Ca2AgSn (P4/mmm)

Ca2AgSn was built from Ca2PtSn (P4/mmm) by replacing Pt by Ag.

Method
The geometry is from r2SCAN (our DFT code, 500 eV cutoff) under symmetry constraints. Values from PBEsol (our DFT code) follow a separate relaxation.

Computing times, on virtual CPUs of a shared AMD EPYC server
Method | k-points | One run
r2SCAN (our DFT code) | 10×10×4 | 35 s on 1 CPU
PBEsol (our DFT code) | 10×10×4 | 18 s on 1 CPU
r2SCAN+SOC (our DFT code) | 10×10×4 | 75 s on 1 CPU
OFR2 (VASP) | 10×10×4 | not given
HSE06 (our DFT code) | 8×8×3 | 36 s on 2 CPUs
HISS (our DFT code) | 8×8×3 | 36 s on 2 CPUs
One run is the wall time to compute the 4-atom cell from scratch, at fixed geometry with those k-points, plus any analysis of its bands, orbitals and charges, which differs between methods.

The plasma energy is the unscreened one, from the bands' slopes on the Fermi surface, which was sampled on a fine grid of its own, and not on the k-mesh. It is not the plasmon's energy, which is shifted by transitions between bands. Among metals that have been measured, Drude fits to optical data mostly come within 10% of such values for simple and noble metals. They are up to about 40% lower for transition metals and their compounds, and lower still for strongly correlated ones. The mean over directions is a root mean square, and can be far from the value in any one direction: here the values in the basal plane and along c differ by a factor of up to 1.9. The product ρλ of resistivity and mean free path follows from the Fermi surface alone, which was sampled on a fine grid of its own, and not on the k-mesh. It assumes one mean free path λ for all electrons, and gives neither ρ nor λ by itself. The smaller it is, the less resistivity a thin film's or wire's surfaces add. As a guide to real films it is rough: among metals that have been measured, fits to resistivity against thickness match it for some, and are larger for most, at times tenfold. The mean over directions is a harmonic one, and can be far from the value in any one direction: here the values in the basal plane and along c differ by a factor of up to 3.7.

Properties
Property | Method and value
Formation energy (eV/atom) | r2SCAN gives −0.509, PBEsol gives −0.510
Volume per atom (Å³) | r2SCAN gives 26.45, PBEsol gives 25.53
Drude plasma energy (mean over directions), in eV | r2SCAN gives 5.47, PBEsol gives 5.44
Resistivity times mean free path, ρλ (mean over directions), in 10⁻¹⁶ Ω m² | r2SCAN gives 15.1, PBEsol gives 14.6

It has no band gap in r2SCAN. It has none in HSE06 or HISS either.

Stability
At 0 K, PBEsol finds an imaginary vibration in a supercell of 128 atoms, which may only come from too few k-points, though PBEsol in the program VASP finds no imaginary vibration at the zone centre.

Structure
The crystal is tetragonal (P4/mmm). Its primitive cell in extended XYZ format, in Å:
4
Lattice="3.6326 0 0 0 3.6326 0 0 0 8.0165" pbc="T T T"
Ca 0 0 1.896
Ca 0 0 6.12
Sn 1.816 1.816 4.008
Ag 1.816 1.816 0